Relaxed structures: NaHSe

In NaHSe, every H atom was replaced by Li or K. Each began in the structure of NaHSe, and the atoms and the lattice relaxed within its symmetry.

NaHSe (R-3m), relaxed in PBEsol (Quantum ESPRESSO):
{"group": "R-3m", "cell": {"a": 4.622, "c": 18.091}, "sites": [["H", "6c", 0, 0, 0.1715], ["Na", "3a", 0, 0, 0], ["Na", "3b", 0, 0, 0.5], ["Se", "6c", 0, 0, 0.2539]]}

NaHSe (R-3m), relaxed in r2SCAN (VASP):
{"group": "R-3m", "cell": {"a": 4.629, "c": 18.595}, "sites": [["H", "6c", 0, 0, 0.1744], ["Na", "3a", 0, 0, 0], ["Na", "3b", 0, 0, 0.5], ["Se", "6c", 0, 0, 0.2537]]}

NaHSe (R-3m), relaxed in LDA (GPAW):
{"group": "R-3m", "cell": {"a": 4.526, "c": 17.746}, "sites": [["H", "6c", 0, 0, 0.1698], ["Na", "3a", 0, 0, 0], ["Na", "3b", 0, 0, 0.5], ["Se", "6c", 0, 0, 0.2541]]}

NaHSe (R-3m), relaxed in SCAN0 (VASP):
{"group": "R-3m", "cell": {"a": 4.617, "c": 18.469}, "sites": [["H", "6c", 0, 0, 0.1745], ["Na", "3a", 0, 0, 0], ["Na", "3b", 0, 0, 0.5], ["Se", "6c", 0, 0, 0.2536]]}

NaHSe (R-3m), relaxed in PBEsol+D3 (SIESTA):
{"group": "R-3m", "cell": {"a": 4.606, "c": 17.785}, "sites": [["H", "6c", 0, 0, 0.169], ["Na", "3a", 0, 0, 0], ["Na", "3b", 0, 0, 0.5], ["Se", "6c", 0, 0, 0.254]]}

NaLiSe (R-3m), unstable to distortion according to a learned potential, relaxed in PBEsol (Quantum ESPRESSO):
{"group": "R-3m", "cell": {"a": 4.332, "c": 22.491}, "sites": [["Li", "6c", 0, 0, 0.1229], ["Na", "3a", 0, 0, 0], ["Na", "3b", 0, 0, 0.5], ["Se", "6c", 0, 0, 0.2403]]}

NaLiSe (R-3m), unstable to distortion according to a learned potential, relaxed in r2SCAN (VASP):
{"group": "R-3m", "cell": {"a": 4.351, "c": 22.537}, "sites": [["Li", "6c", 0, 0, 0.1231], ["Na", "3a", 0, 0, 0], ["Na", "3b", 0, 0, 0.5], ["Se", "6c", 0, 0, 0.2401]]}

NaLiSe (R-3m), unstable to distortion according to a learned potential, relaxed in LDA (GPAW):
{"group": "R-3m", "cell": {"a": 4.272, "c": 22.063}, "sites": [["Li", "6c", 0, 0, 0.1227], ["Na", "3a", 0, 0, 0], ["Na", "3b", 0, 0, 0.5], ["Se", "6c", 0, 0, 0.2412]]}

NaLiSe (R-3m), unstable to distortion according to a learned potential, relaxed in SCAN0 (VASP):
{"group": "R-3m", "cell": {"a": 4.32, "c": 22.471}, "sites": [["Li", "6c", 0, 0, 0.1224], ["Na", "3a", 0, 0, 0], ["Na", "3b", 0, 0, 0.5], ["Se", "6c", 0, 0, 0.2401]]}

NaLiSe (R-3m), unstable to distortion according to a learned potential, relaxed in PBEsol+D3 (SIESTA):
{"group": "R-3m", "cell": {"a": 4.298, "c": 22.179}, "sites": [["Li", "6c", 0, 0, 0.1228], ["Na", "3a", 0, 0, 0], ["Na", "3b", 0, 0, 0.5], ["Se", "6c", 0, 0, 0.2417]]}

NaKSe (R-3m), unstable to distortion according to a learned potential, relaxed in PBEsol (Quantum ESPRESSO):
{"group": "R-3m", "cell": {"a": 5.18, "c": 26.023}, "sites": [["K", "6c", 0, 0, 0.1179], ["Na", "3a", 0, 0, 0], ["Na", "3b", 0, 0, 0.5], ["Se", "6c", 0, 0, 0.2409]]}

NaKSe (R-3m), unstable to distortion according to a learned potential, relaxed in r2SCAN (VASP):
{"group": "R-3m", "cell": {"a": 5.23, "c": 26.187}, "sites": [["K", "6c", 0, 0, 0.1175], ["Na", "3a", 0, 0, 0], ["Na", "3b", 0, 0, 0.5], ["Se", "6c", 0, 0, 0.2408]]}

NaKSe (R-3m), unstable to distortion according to a learned potential, relaxed in LDA (GPAW):
{"group": "R-3m", "cell": {"a": 5.078, "c": 25.239}, "sites": [["K", "6c", 0, 0, 0.1179], ["Na", "3a", 0, 0, 0], ["Na", "3b", 0, 0, 0.5], ["Se", "6c", 0, 0, 0.2424]]}

NaKSe (R-3m), unstable to distortion according to a learned potential, relaxed in SCAN0 (VASP):
{"group": "R-3m", "cell": {"a": 5.206, "c": 26.016}, "sites": [["K", "6c", 0, 0, 0.1173], ["Na", "3a", 0, 0, 0], ["Na", "3b", 0, 0, 0.5], ["Se", "6c", 0, 0, 0.2408]]}

NaKSe (R-3m), unstable to distortion according to a learned potential, relaxed in PBEsol+D3 (SIESTA):
{"group": "R-3m", "cell": {"a": 5.112, "c": 25.224}, "sites": [["K", "6c", 0, 0, 0.118], ["Na", "3a", 0, 0, 0], ["Na", "3b", 0, 0, 0.5], ["Se", "6c", 0, 0, 0.2451]]}
